Relaxed structures: TiBiSc2O6

Hydrostatic pressure was applied to TiBiSc2O6. The atoms and the lattice relaxed at each pressure.

TiBiSc2O6 (R32), at 2 GPa, spin-polarized, relaxed in PBE (Quantum ESPRESSO):
{"group": "R32", "cell": {"a": 5.593, "c": 13.99}, "sites": [["Bi", "3a", 0, 0, 0], ["O", "9d", 0, 0.4087, 0], ["O", "9e", 0, 0.6672, 0.5], ["Sc", "6c", 0, 0, 0.2494], ["Ti", "3b", 0, 0, 0.5]]}

TiBiSc2O6 (R32), at 4 GPa, spin-polarized, relaxed in PBE (Quantum ESPRESSO):
{"group": "R32", "cell": {"a": 5.577, "c": 13.85}, "sites": [["Bi", "3a", 0, 0, 0], ["O", "9d", 0, 0.4085, 0], ["O", "9e", 0, 0.6662, 0.5], ["Sc", "6c", 0, 0, 0.2488], ["Ti", "3b", 0, 0, 0.5]]}

TiBiSc2O6 (R32), at 6 GPa, spin-polarized, relaxed in PBE (Quantum ESPRESSO):
{"group": "R32", "cell": {"a": 5.563, "c": 13.722}, "sites": [["Bi", "3a", 0, 0, 0], ["O", "9d", 0, 0.4084, 0], ["O", "9e", 0, 0.6653, 0.5], ["Sc", "6c", 0, 0, 0.2484], ["Ti", "3b", 0, 0, 0.5]]}
